Relaxed structures: Pd3Ag13

In Pd3Ag13, one Ag atom in 26 (site 4 of 7) was replaced by Zn, Pt or Au. All runs used one cell of 32 atoms, in which the atoms and the lattice relaxed.

Pd3Ag13 (Amm2), relaxed in r2SCAN:
{"group": "Amm2", "cell": {"a": 8.206, "b": 7.944, "c": 8.221}, "sites": [["Ag", "2a", 0, 0, 0.5024], ["Ag", "2b", 0.5, 0, 0.5017], ["Ag", "2b", 0.5, 0, 0.9983], ["Ag", "4c", 0.248, 0, 0.2498], ["Ag", "4d", 0, 0.2463, 0.7514], ["Ag", "4e", 0.5, 0.2478, 0.7501], ["Ag", "8f", 0.248, 0.2482, 0.0001], ["Pd", "2a", 0, 0, 0.0009], ["Pd", "4c", 0.2497, 0, 0.7503]]}

Pd3Ag13 (Amm2), relaxed in PBEsol:
{"group": "Amm2", "cell": {"a": 8.088, "b": 7.905, "c": 8.091}, "sites": [["Ag", "2a", 0, 0, 0.5023], ["Ag", "2b", 0.5, 0, 0.5017], ["Ag", "2b", 0.5, 0, 0.9987], ["Ag", "4c", 0.2484, 0, 0.2498], ["Ag", "4d", 0, 0.2472, 0.751], ["Ag", "4e", 0.5, 0.2479, 0.7503], ["Ag", "8f", 0.2482, 0.2485, 0.0002], ["Pd", "2a", 0, 0, 0.9998], ["Pd", "4c", 0.2494, 0, 0.7507]]}

Zn substituting for Ag (site 4 of 7) in Pd3Ag13 (Amm2), 1 in 26, relaxed in r2SCAN:
32
Lattice="0 7.9641 0 0.0084 0 -8.1516 -8.198 0 0.0085" pbc="T T T"
Pd -8.141 0 -8.084
Ag -4.104 0 -8.146
Ag -6.149 1.975 -8.127
Ag -2.019 1.971 -8.143
Ag -8.187 3.982 -8.124
Ag -4.085 3.982 -8.131
Ag -6.149 5.989 -8.127
Ag -2.019 5.993 -8.143
Zn -6.23 0 -6.17
Ag -2.026 0 -6.11
Ag -8.181 2.019 -6.087
Ag -4.113 1.985 -6.108
Pd -6.142 3.982 -6.101
Pd -2.045 3.982 -6.108
Ag -8.181 5.945 -6.087
Ag -4.113 5.979 -6.108
Ag -8.18 0 -4.067
Ag -4.116 0 -4.078
Ag -6.162 1.979 -4.092
Ag -2.03 2.004 -4.072
Pd -8.19 3.982 -4.053
Ag -4.1 3.982 -4.089
Ag -6.162 5.985 -4.092
Ag -2.03 5.96 -4.072
Pd -6.147 0 -2.025
Pd -2.039 0 -2.03
Ag -8.19 1.955 -2.014
Ag -4.096 1.972 -2.035
Ag -6.158 3.982 -2.041
Ag -2.028 3.982 -2.034
Ag -8.19 6.009 -2.014
Ag -4.096 5.992 -2.035

Zn substituting for Ag (site 4 of 7) in Pd3Ag13 (Amm2), 1 in 26, relaxed in PBEsol:
32
Lattice="0 7.9254 0 0.008 0 -8.0409 -8.0714 0 0.0081" pbc="T T T"
Pd -8.024 0 -7.991
Ag -4.041 0 -8.034
Ag -6.053 1.966 -8.018
Ag -1.992 1.966 -8.033
Ag -8.061 3.963 -8.014
Ag -4.024 3.963 -8.021
Ag -6.053 5.959 -8.018
Ag -1.992 5.96 -8.033
Zn -6.119 0 -6.077
Ag -1.997 0 -6.029
Ag -8.055 2 -6.009
Ag -4.046 1.978 -6.024
Pd -6.05 3.963 -6.016
Pd -2.01 3.963 -6.021
Ag -8.055 5.925 -6.009
Ag -4.046 5.947 -6.024
Ag -8.054 0 -4.01
Ag -4.051 0 -4.021
Ag -6.064 1.971 -4.032
Ag -2.001 1.991 -4.015
Pd -8.065 3.963 -4.009
Ag -4.035 3.963 -4.03
Ag -2.001 5.934 -4.015
Ag -6.064 5.954 -4.032
Pd -6.056 0 -1.995
Pd -2.005 0 -1.999
Ag -8.064 1.955 -1.99
Ag -4.033 1.963 -2.005
Ag -6.061 3.963 -2.012
Ag -2 3.963 -2.008
Ag -8.064 5.971 -1.99
Ag -4.033 5.962 -2.005

Pt substituting for Ag (site 4 of 7) in Pd3Ag13 (Amm2), 1 in 26, relaxed in r2SCAN:
32
Lattice="0 8.0138 0 -0.0055 0 -8.1743 -8.1471 0 -0.0055" pbc="T T T"
Pd -8.142 0 -8.163
Ag -6.132 1.98 -8.165
Ag -2.025 1.986 -8.172
Ag -8.15 4.007 -8.156
Ag -4.081 4.007 -8.159
Ag -6.132 6.034 -8.165
Ag -2.025 6.028 -8.172
Pt -6.128 0 -6.136
Ag -2.026 0 -6.133
Ag -8.141 2.02 -6.127
Ag -4.093 2.009 -6.132
Pd -6.119 4.007 -6.131
Pd -2.04 4.007 -6.13
Ag -8.141 5.994 -6.127
Ag -4.093 6.005 -6.132
Ag -8.137 0 -4.084
Ag -4.09 0 -4.088
Ag -6.129 2.007 -4.101
Ag -2.022 2.016 -4.089
Ag -4.078 4.007 -4.107
Pd -0.002 4.007 -4.083
Ag -6.129 6.007 -4.101
Ag -2.022 5.998 -4.089
Ag -6.127 4.007 -2.052
Pd -6.113 0 -2.044
Pd -2.036 0 -2.043
Ag -8.145 1.971 -2.038
Ag -4.077 1.982 -2.045
Ag -2.021 4.007 -2.047
Ag -8.145 6.043 -2.038
Ag -4.077 6.031 -2.045
Ag -4.084 0 -0.005

Pt substituting for Ag (site 4 of 7) in Pd3Ag13 (Amm2), 1 in 26, relaxed in PBEsol:
32
Lattice="0 7.9475 0 -0.0035 0 -8.065 -8.0453 0 -0.0035" pbc="T T T"
Pd -8.037 0 -8.059
Ag -6.051 1.969 -8.057
Ag -1.999 1.973 -8.062
Ag -6.051 5.979 -8.057
Ag -1.999 5.975 -8.062
Ag -8.046 3.974 -8.047
Ag -4.027 3.974 -8.05
Pt -6.051 0 -6.055
Ag -2.001 0 -6.05
Ag -8.04 1.999 -6.045
Ag -4.038 1.992 -6.048
Pd -6.043 3.974 -6.044
Pd -2.011 3.974 -6.044
Ag -8.04 5.948 -6.045
Ag -4.038 5.955 -6.048
Ag -8.037 0 -4.027
Ag -4.036 0 -4.031
Ag -6.049 1.989 -4.043
Ag -1.998 1.997 -4.033
Ag -4.026 3.974 -4.048
Pd -0.002 3.974 -4.036
Ag -6.049 5.959 -4.043
Ag -1.998 5.951 -4.033
Pd -6.039 0 -2.013
Pd -2.007 0 -2.011
Ag -8.043 1.962 -2.012
Ag -4.025 1.968 -2.016
Ag -6.047 3.974 -2.023
Ag -1.998 3.974 -2.018
Ag -8.043 5.986 -2.012
Ag -4.025 5.98 -2.016
Ag -4.032 0 -0.003

Au substituting for Ag (site 4 of 7) in Pd3Ag13 (Amm2), 1 in 26, relaxed in r2SCAN:
32
Lattice="0 7.9522 0 -0.0007 0 -8.2206 -8.2025 0 -0.0007" pbc="T T T"
Pd -8.201 0 -8.21
Ag -4.101 3.976 -8.208
Ag -0.001 3.976 -8.201
Au -6.169 0 -6.17
Ag -2.035 0 -6.167
Ag -4.102 2.007 -6.165
Ag -0.003 2.021 -6.154
Pd -6.155 3.976 -6.163
Pd -2.051 3.976 -6.164
Ag -4.102 5.945 -6.165
Ag -0.003 5.931 -6.154
Ag -4.103 0 -4.098
Ag -0.001 0 -4.09
Ag -6.17 2.005 -4.107
Ag -2.034 2.002 -4.109
Ag -4.102 3.976 -4.124
Pd -0.002 3.976 -4.101
Ag -6.17 5.947 -4.107
Ag -2.034 5.95 -4.109
Pd -6.153 0 -2.052
Pd -2.047 0 -2.053
Ag -4.101 1.97 -2.055
Ag -6.168 3.976 -2.058
Ag -2.034 3.976 -2.057
Ag -4.101 5.982 -2.055
Ag 0 1.957 -2.043
Ag 0 5.995 -2.043
Ag -4.101 0 -0.016
Ag -6.168 1.979 -0.003
Ag -2.033 1.972 0.001
Ag -6.168 5.973 -0.003
Ag -2.033 5.98 0.001

Au substituting for Ag (site 4 of 7) in Pd3Ag13 (Amm2), 1 in 26, relaxed in PBEsol:
32
Lattice="0 7.9163 0 0 0 -8.0877 -8.0825 0 0" pbc="T T T"
Pd -8.08 0 -8.086
Ag -2.006 1.967 -8.086
Ag -4.04 3.958 -8.074
Ag -0.001 3.958 -8.07
Ag -2.006 5.95 -8.086
Au -6.076 0 -6.07
Ag -2.008 0 -6.067
Ag -4.041 1.997 -6.064
Ag -0.003 2.005 -6.057
Pd -6.067 3.958 -6.059
Pd -2.017 3.958 -6.06
Ag -4.041 5.919 -6.064
Ag -0.003 5.912 -6.057
Ag -4.041 3.958 -4.054
Ag -4.042 0 -4.03
Ag -0.001 0 -4.024
Ag -6.076 1.993 -4.04
Ag -2.007 1.991 -4.041
Pd -0.001 3.958 -4.043
Ag -6.076 5.924 -4.04
Ag -2.007 5.926 -4.041
Pd -6.066 0 -2.016
Pd -2.015 0 -2.016
Ag -4.04 1.962 -2.02
Ag 0 1.956 -2.013
Ag -6.074 3.958 -2.025
Ag -2.007 3.958 -2.024
Ag -4.04 5.954 -2.02
Ag 0 5.96 -2.013
Ag -4.04 0 -0.012
Ag -6.075 1.972 -0.001
Ag -6.075 5.944 -0.001
